Relaxed structures: Ag2FeSnS4

In Ag2FeSnS4, every Fe atom was replaced by Ni, Cu or Zn. Each began in the structure of Ag2FeSnS4, and the atoms and the lattice relaxed within its symmetry.

Ag2FeSnS4 (Fmm2), spin-polarized, relaxed in BEEF-vdW (VASP):
{"group": "Fmm2", "cell": {"a": 7.921, "b": 7.924, "c": 12.148}, "sites": [["Ag", "8b", 0.25, 0.25, 0.2501], ["Fe", "4a", 0, 0, 0.9997], ["S", "8c", 0, 0.2371, 0.1126], ["S", "8d", 0.2377, 0, 0.8873], ["Sn", "4a", 0, 0, 0.5002]]}

Ag2FeSnS4 (Fmm2), spin-polarized, relaxed in HSEsol (our DFT code):
{"group": "Fmm2", "cell": {"a": 7.802, "b": 7.803, "c": 11.77}, "sites": [["Ag", "8b", 0.25, 0.25, 0.25], ["Fe", "4a", 0, 0, 0.0001], ["S", "8c", 0, 0.2453, 0.115], ["S", "8d", 0.2452, 0, 0.885], ["Sn", "4a", 0, 0, 0.4999]]}

Ag2NiSnS4 (Fmm2), spin-polarized, relaxed in PBEsol (our DFT code):
{"group": "Fmm2", "cell": {"a": 7.652, "b": 7.653, "c": 11.507}, "sites": [["Ag", "8b", 0.25, 0.25, 0.25], ["Ni", "4a", 0, 0, 0.0003], ["S", "8c", 0, 0.2261, 0.1147], ["S", "8d", 0.2254, 0, 0.8853], ["Sn", "4a", 0, 0, 0.4997]]}

Ag2CuSnS4 (Fmm2), relaxed in BEEF-vdW (VASP):
{"group": "Fmm2", "cell": {"a": 7.839, "b": 7.841, "c": 12.143}, "sites": [["Ag", "8b", 0.25, 0.25, 0.25], ["Cu", "4a", 0, 0, 0], ["S", "8c", 0, 0.2393, 0.1139], ["S", "8d", 0.2394, 0, 0.8861], ["Sn", "4a", 0, 0, 0.5]]}

Ag2CuSnS4 (Fmm2), relaxed in r2SCAN (our DFT code):
{"group": "Fmm2", "cell": {"a": 7.691, "b": 7.694, "c": 11.952}, "sites": [["Ag", "8b", 0.25, 0.25, 0.25], ["Cu", "4a", 0, 0, 0], ["S", "8c", 0, 0.2378, 0.1145], ["S", "8d", 0.2379, 0, 0.8855], ["Sn", "4a", 0, 0, 0.5001]]}

Ag2CuSnS4 (Fmm2), relaxed in HSE06 (our DFT code):
{"group": "Fmm2", "cell": {"a": 7.722, "b": 7.723, "c": 11.982}, "sites": [["Ag", "8b", 0.25, 0.25, 0.25], ["Cu", "4a", 0, 0, 0], ["S", "8c", 0, 0.2412, 0.1143], ["S", "8d", 0.2414, 0, 0.8857], ["Sn", "4a", 0, 0, 0.5001]]}

Ag2CuSnS4 (Fmm2), relaxed in HSEsol (our DFT code):
{"group": "Fmm2", "cell": {"a": 7.618, "b": 7.619, "c": 11.816}, "sites": [["Ag", "8b", 0.25, 0.25, 0.25], ["Cu", "4a", 0, 0, 0.0001], ["S", "8c", 0, 0.2392, 0.1153], ["S", "8d", 0.2393, 0, 0.8847], ["Sn", "4a", 0, 0, 0.5]]}

Ag2ZnSnS4 (I-42m), relaxed in BEEF-vdW (VASP):
{"group": "I-42m", "cell": {"a": 5.576, "c": 12.429}, "sites": [["Ag", "4d", 0, 0.5, 0.25], ["S", "8i", 0.2452, 0.2452, 0.8862], ["Sn", "2b", 0, 0, 0.5], ["Zn", "2a", 0, 0, 0]]}
